Relaxed structures: RbK3Ga4H4

In RbK3Ga4H4, every K atom was replaced by Li, Na or Cs. Each began in the structure of RbK3Ga4H4, and the atoms and the lattice relaxed within its symmetry.

RbNa3Ga4H4 (Pm), relaxed in PBEsol (VASP):
{"group": "Pm", "cell": {"a": 7.141, "b": 4.521, "c": 7.732, "beta": 110.18}, "sites": [["Ga", "1a", 0.0092, 0, 0.6745], ["Ga", "1a", 0.9751, 0, 0.3235], ["Ga", "1b", 0.0321, 0.5, 0.1695], ["Ga", "1b", 0.9501, 0.5, 0.8158], ["H", "1a", 0.266, 0, 0.779], ["H", "1a", 0.7149, 0, 0.2326], ["H", "1b", 0.2906, 0.5, 0.2366], ["H", "1b", 0.7004, 0.5, 0.7571], ["Na", "1a", 0.2642, 0, 0.0819], ["Na", "1a", 0.7406, 0, 0.9253], ["Na", "1b", 0.7388, 0.5, 0.3974], ["Rb", "1b", 0.3178, 0.5, 0.607]]}

Cs3RbGa4H4 (Pm), relaxed in PBEsol (VASP):
{"group": "Pm", "cell": {"a": 7.979, "b": 4.6, "c": 11.037, "beta": 104.22}, "sites": [["Cs", "1a", 0.0834, 0, 0.24], ["Cs", "1a", 0.9177, 0, 0.7571], ["Cs", "1b", 0.5795, 0.5, 0.2404], ["Ga", "1a", 0.3277, 0, 0.98], ["Ga", "1a", 0.6733, 0, 0.0184], ["Ga", "1b", 0.1705, 0.5, 0.0135], ["Ga", "1b", 0.8264, 0.5, 0.9817], ["H", "1a", 0.2797, 0, 0.8227], ["H", "1a", 0.7272, 0, 0.1752], ["H", "1b", 0.2235, 0.5, 0.1698], ["H", "1b", 0.7671, 0.5, 0.8248], ["Rb", "1b", 0.424, 0.5, 0.7764]]}
